Relaxed structures: Ge5Si

In Ge5Si, every Si atom was replaced by C or Sn. Each began in the structure of Ge5Si, and the atoms and the lattice relaxed within its symmetry.

Ge5Si (P-62m), relaxed in PBE (GPAW):
{"group": "P-62m", "cell": {"a": 6.97, "c": 6.634}, "sites": [["Ge", "4h", "1/3", "2/3", 0.3115], ["Ge", "6i", 0, 0.3255, 0.1888], ["Si", "2e", 0, 0, 0.3198]]}

Ge5C (P-62m), relaxed in PBE (GPAW):
{"group": "P-62m", "cell": {"a": 6.594, "c": 6.136}, "sites": [["C", "2e", 0, 0, 0.3724], ["Ge", "4h", "1/3", "2/3", 0.2995], ["Ge", "6i", 0, 0.273, 0.2051]]}

Ge5Sn (P-62m), relaxed in PBE (GPAW):
{"group": "P-62m", "cell": {"a": 7.217, "c": 6.853}, "sites": [["Ge", "4h", "1/3", "2/3", 0.3155], ["Ge", "6i", 0, 0.3555, 0.1836], ["Sn", "2e", 0, 0, 0.2935]]}
